Y2RuP (Amm2)

This crystal was modelled from La2RuP (Amm2) by replacing La by Y.

Method
We optimised the atoms and lattice with plane-wave PBEsol, keeping the symmetry. For comparison we relaxed it with the hybrid HSE06.

Computing times, on virtual CPUs of a shared AMD EPYC server
Method | k-points | One run
PBEsol | 9×10×10 | 38 s on 1 CPU
r2SCAN | 9×10×10 | 61 s on 1 CPU
HSE06 | 7×8×8 | 54 s on 4 CPUs
HSEsol | 7×8×8 | 50 s on 4 CPUs
PBEsol+DMFT (w2dynamics) | 8×10×10 | not given
One run is the wall time to compute the 4-atom cell from scratch, at fixed geometry with those k-points, plus any analysis of its bands, orbitals and charges, which differs between methods. DMFT's k-points and times are for primitive cells, which can have fewer atoms, and one run covers its bands and all the iterations of its loop.

The formation energy's elemental references include orthorhombic P. The plasma energy is the unscreened one, from the bands' slopes on the Fermi surface, which was sampled on a fine grid of its own, and not on the k-mesh. It is not the plasmon's energy, which is shifted by transitions between bands. Among metals that have been measured, Drude fits to optical data mostly come within 10% of such values for simple and noble metals. They are up to about 40% lower for transition metals and their compounds, and lower still for strongly correlated ones. The mean over directions is a root mean square. The resistivity is only the part that phonons cause in a perfect, ordered crystal, by the Boltzmann equation with harmonic phonons and no thermal expansion. In tests, half of 74 compounds measured 1.1 to 2 times r2SCAN's value, or 1.2 to 2.1 times PBEsol's, in part from their defects. A quarter measured more, carbides often several times as much, and a few about a third less than was computed. The mean over directions is the inverse of the mean conductivity, and is near a polycrystal's value. HSE06 tends to make a metal's bands too wide and its moments too large, so a GGA is often nearer to measurement.

Structure
The crystal is orthorhombic (Amm2). Its primitive cell in fractional coordinates:
a, b, c = 3.931, 5.559, 5.559 Å; α, β, γ = 41.75°, 90°, 90°
P 0.5 0.4332 0.4332
Ru 0 0.2921 0.2921
Y 0 0.0018 0.0018
Y 0.5 0.7233 0.7233

Properties
Property | PBEsol | HSE06
Formation energy (eV/atom) | −0.936 | −1.050
Volume per atom (Å³) | 20.22 | 20.74
Resistivity from phonons at 300 K (mean over directions), in μΩ cm | 67 | n/a
Drude plasma energy (mean over directions), in eV | 2.97 | n/a

It has no band gap in PBEsol, and the states at the Fermi level are mainly Y d and Ru d. It has none in HSE06 or HSEsol either. Dynamical mean-field theory (PBEsol+DMFT in w2dynamics; U = 4.7 eV and J = 0.62 eV on Ru d; a static U of 2 eV on P p) describes the paramagnet at 600 K. Such results depend on U and J, and some true Mott insulators stay metals. The paramagnet is a Fermi liquid. It has a mass enhancement of 1.1 and no large unscreened d moment.

Stability
At 0 K, PBEsol finds no imaginary vibration in a supercell of 108 atoms.